Eu3Au14Bi (P3m1)

The starting structure is that of Ca3Au14Bi (P3m1), with Ca replaced by Eu.

Method
VASP relaxed the atoms and the lattice in PBE+U, with PBE PAW potentials (Eu, Au, Bi), a 520 eV cutoff, Gaussian smearing of 0.1 eV, U = 6 eV on Eu f and 6×6×2 k-points along the computed cell's own vectors. The spins are collinear and spin–orbit coupling is left out, so no moment has an orbital part. An atom's moment is the part within a sphere round it, so the atoms' moments needn't add up to the cell's. In a test, a search of spin orders like the one below ended with antiparallel spins for three in four known antiferromagnets, and with parallel ones for seven in eight ferromagnets.

Computing times, on virtual CPUs of a shared server
Method | k-points | Work | Runs | Total CPU time
PBE+U (VASP) | 6×6×2 | 1 cell of 18 atoms, relaxed | 6 | 28 h
A total includes any relaxation, mostly from another method's geometry, and further runs for band edges, spin states, other properties or references, whose cells and meshes can differ.

The PBE+U formation energy is against the pure elements, each relaxed by the same method, and has no fitted corrections. In a test on known compounds, such values lay typically 0.05 eV per atom from measured enthalpies, and over 0.18 in one case of ten. It doesn't show whether the crystal is stable against other compounds.

Results
Net spin moment of the 18-atom cell: PBE+U gives 21.11 μB
Formation energy: PBE+U gives −0.430 eV/atom
Volume: PBE+U gives 21.40 Å³ per atom

In PBE+U the state given has parallel spins, and no gap or one of under 0.1 eV. Its spins started with sizes of 7 μB on Eu. The crystal was first relaxed from a start with parallel spins, and two other patterns of signs were then tried at that geometry. The first state is the one given. The nearest other had antiparallel spins that don't cancel, with a net moment of 7.05 μB for this cell, and lay within 1 meV per atom of Eu of it, above or below. So small a difference leaves the true order open. The relaxation kept the symmetry of the atoms and their starting spins. Any distortions of under 0.02 Å were then averaged out.

Structure
The crystal is trigonal (P3m1). Its 18-atom cell in fractional coordinates:
a, b, c = 5.63, 5.63, 14.031 Å; α, β, γ = 90°, 90°, 120°
Eu 0.3333 0.6667 0.6671
Eu 0 0 0.9924
Eu 0.6667 0.3333 0.3422
Au 0.6667 0.3333 0.591
Au 0.3333 0.6667 0.9137
Au 0.4995 0.5005 0.1218
Au 0.1668 0.8332 0.463
Au 0.8323 0.1677 0.7901
Au 0.4995 0.999 0.1218
Au 0.1668 0.3335 0.463
Au 0.8323 0.6646 0.7901
Au 0.3333 0.6667 0.2936
Au 0 0 0.6257
Au 0.6667 0.3333 0.9553
Au 0.001 0.5005 0.1218
Au 0.6665 0.8332 0.463
Au 0.3354 0.1677 0.7901
Bi 0 0 0.2441

Spin moments in μB, in the same order of atoms:
PBE+U: 6.71 6.72 6.72 −0.01 −0.01 0.00 −0.01 0.00 0.00 −0.01 0.00 0.00 0.00 0.00 0.00 −0.01 0.00 −0.01